Relaxed structures: ScS

Films of ScS with (110) faces were cut to different thicknesses. Each has the bulk's composition, and bare surfaces. The in-plane lattice was held at the bulk's, and all atoms relaxed.

The (110) surface of ScS (Fm-3m), 3.6 Å film, relaxed in PBEsol (VASP):
4
Lattice="3.6434 0 0 0 5.1526 0 0 0 14.8216" pbc="T T F"
S 1.822 2.576 6.302
Sc 1.822 0 6.898
Sc 0 2.576 7.924
S 0 0 8.52

The (110) surface of ScS (Fm-3m), 3.6 Å film, relaxed in BLYP (SIESTA):
4
Lattice="3.7581 0 0 0 5.3147 0 0 0 14.8216" pbc="T T F"
S 1.879 2.657 6.29
Sc 1.879 0 6.912
Sc 0 2.657 7.909
S 0 0 8.532

The (110) surface of ScS (Fm-3m), 7.3 Å film, relaxed in PBEsol (VASP):
8
Lattice="3.6434 0 0 0 5.1526 0 0 0 18.4648" pbc="T T F"
S 1.822 2.576 6.399
Sc 1.822 0 6.775
Sc 0 2.576 8.266
S 0 0 8.389
S 1.822 2.576 10.076
Sc 1.822 0 10.198
Sc 0 2.576 11.69
S 0 0 12.066

The (110) surface of ScS (Fm-3m), 7.3 Å film, relaxed in BLYP (SIESTA):
8
Lattice="3.7581 0 0 0 5.3147 0 0 0 18.4648" pbc="T T F"
S 1.879 2.657 6.336
Sc 1.879 0 6.719
Sc 0 2.657 8.219
S 0 0 8.358
S 1.879 2.657 10.107
Sc 1.879 0 10.246
Sc 0 2.657 11.746
S 0 0 12.129

The (110) surface of ScS (Fm-3m), 10.9 Å film, relaxed in PBEsol (VASP):
12
Lattice="3.6434 0 0 0 5.1526 0 0 0 22.108" pbc="T T F"
S 1.822 2.576 6.398
Sc 1.822 0 6.752
Sc 0 2.576 8.224
S 0 0 8.362
Sc 1.822 0 10.107
S 1.822 2.576 10.123
S 0 0 11.985
Sc 0 2.576 12.001
S 1.822 2.576 13.746
Sc 1.822 0 13.884
Sc 0 2.576 15.356
S 0 0 15.71

The (110) surface of ScS (Fm-3m), 10.9 Å film, relaxed in BLYP (SIESTA):
12
Lattice="3.7581 0 0 0 5.3147 0 0 0 22.108" pbc="T T F"
S 1.879 2.657 6.274
Sc 1.879 0 6.642
Sc 0 2.657 8.107
S 0 0 8.275
Sc 1.879 0 10.061
S 1.879 2.657 10.098
S 0 0 12.01
Sc 0 2.657 12.047
S 1.879 2.657 13.833
Sc 1.879 0 14.001
Sc 0 2.657 15.466
S 0 0 15.834

The (110) surface of ScS (Fm-3m), 14.6 Å film, relaxed in PBEsol (VASP):
16
Lattice="3.6434 0 0 0 5.1526 0 0 0 25.7512" pbc="T T F"
S 1.822 2.576 6.392
Sc 1.822 0 6.758
Sc 0 2.576 8.225
S 0 0 8.371
Sc 1.822 0 10.148
S 1.822 2.576 10.118
S 0 0 11.976
Sc 0 2.576 11.954
Sc 1.822 0 13.797
S 1.822 2.576 13.775
S 0 0 15.633
Sc 0 2.576 15.603
S 1.822 2.576 17.38
Sc 1.822 0 17.526
Sc 0 2.576 18.993
S 0 0 19.359

The (110) surface of ScS (Fm-3m), 14.6 Å film, relaxed in BLYP (SIESTA):
16
Lattice="3.7581 0 0 0 5.3147 0 0 0 25.7512" pbc="T T F"
S 1.879 2.657 6.212
Sc 1.879 0 6.591
Sc 0 2.657 8.043
S 0 0 8.227
S 1.879 2.657 10.041
Sc 1.879 0 10.057
S 0 0 11.942
Sc 0 2.657 11.948
Sc 1.879 0 13.803
S 1.879 2.657 13.809
S 0 0 15.711
Sc 0 2.657 15.694
S 1.879 2.657 17.525
Sc 1.879 0 17.708
Sc 0 2.657 19.16
S 0 0 19.539
